Relaxed structures: CaSc2Pt3

In CaSc2Pt3, every Sc atom was replaced by Y, Zr or Hf. Each began in the structure of CaSc2Pt3, and the atoms and the lattice relaxed within its symmetry.

CaSc2Pt3 (P4/mmm), relaxed in AM05 (Quantum ESPRESSO):
{"group": "P4/mmm", "cell": {"a": 3.286, "c": 10.229}, "sites": [["Ca", "1a", 0, 0, 0], ["Pt", "1d", 0.5, 0.5, 0.5], ["Pt", "2h", 0.5, 0.5, 0.1992], ["Sc", "2g", 0, 0, 0.34]]}

CaSc2Pt3 (P4/mmm), relaxed in optB88-vdW (CP2K):
{"group": "P4/mmm", "cell": {"a": 3.331, "c": 10.304}, "sites": [["Ca", "1a", 0, 0, 0], ["Pt", "1d", 0.5, 0.5, 0.5], ["Pt", "2h", 0.5, 0.5, 0.1981], ["Sc", "2g", 0, 0, 0.3392]]}

CaY2Pt3 (P4/mmm), relaxed in AM05 (Quantum ESPRESSO):
{"group": "P4/mmm", "cell": {"a": 3.447, "c": 10.438}, "sites": [["Ca", "1a", 0, 0, 0], ["Pt", "1d", 0.5, 0.5, 0.5], ["Pt", "2h", 0.5, 0.5, 0.1817], ["Y", "2g", 0, 0, 0.3326]]}

CaY2Pt3 (P4/mmm), relaxed in optB88-vdW (CP2K):
{"group": "P4/mmm", "cell": {"a": 3.489, "c": 10.554}, "sites": [["Ca", "1a", 0, 0, 0], ["Pt", "1d", 0.5, 0.5, 0.5], ["Pt", "2h", 0.5, 0.5, 0.1807], ["Y", "2g", 0, 0, 0.3322]]}

CaZr2Pt3 (P4/mmm), relaxed in AM05 (Quantum ESPRESSO):
{"group": "P4/mmm", "cell": {"a": 3.376, "c": 10.311}, "sites": [["Ca", "1a", 0, 0, 0], ["Pt", "1d", 0.5, 0.5, 0.5], ["Pt", "2h", 0.5, 0.5, 0.2084], ["Zr", "2g", 0, 0, 0.3389]]}

CaZr2Pt3 (P4/mmm), relaxed in optB88-vdW (CP2K):
{"group": "P4/mmm", "cell": {"a": 3.417, "c": 10.377}, "sites": [["Ca", "1a", 0, 0, 0], ["Pt", "1d", 0.5, 0.5, 0.5], ["Pt", "2h", 0.5, 0.5, 0.2067], ["Zr", "2g", 0, 0, 0.3382]]}

CaHf2Pt3 (P4/mmm), relaxed in AM05 (Quantum ESPRESSO):
{"group": "P4/mmm", "cell": {"a": 3.35, "c": 10.321}, "sites": [["Ca", "1a", 0, 0, 0], ["Hf", "2g", 0, 0, 0.3399], ["Pt", "1d", 0.5, 0.5, 0.5], ["Pt", "2h", 0.5, 0.5, 0.2102]]}

CaHf2Pt3 (P4/mmm), relaxed in optB88-vdW (CP2K):
{"group": "P4/mmm", "cell": {"a": 3.383, "c": 10.4}, "sites": [["Ca", "1a", 0, 0, 0], ["Hf", "2g", 0, 0, 0.3395], ["Pt", "1d", 0.5, 0.5, 0.5], ["Pt", "2h", 0.5, 0.5, 0.2089]]}

CaY2Pt3 (P4/mmm), held on the lattice of CaSc2Pt3, relaxed in AM05 (Quantum ESPRESSO):
{"group": "P4/mmm", "cell": {"a": 3.287, "c": 10.229}, "sites": [["Ca", "1a", 0, 0, 0], ["Pt", "1d", 0.5, 0.5, 0.5], ["Pt", "2h", 0.5, 0.5, 0.1717], ["Y", "2g", 0, 0, 0.3308]]}

CaY2Pt3 (P4/mmm), held on the lattice of CaSc2Pt3, relaxed in optB88-vdW (CP2K):
{"group": "P4/mmm", "cell": {"a": 3.331, "c": 10.306}, "sites": [["Ca", "1a", 0, 0, 0], ["Pt", "1d", 0.5, 0.5, 0.5], ["Pt", "2h", 0.5, 0.5, 0.1721], ["Y", "2g", 0, 0, 0.3308]]}
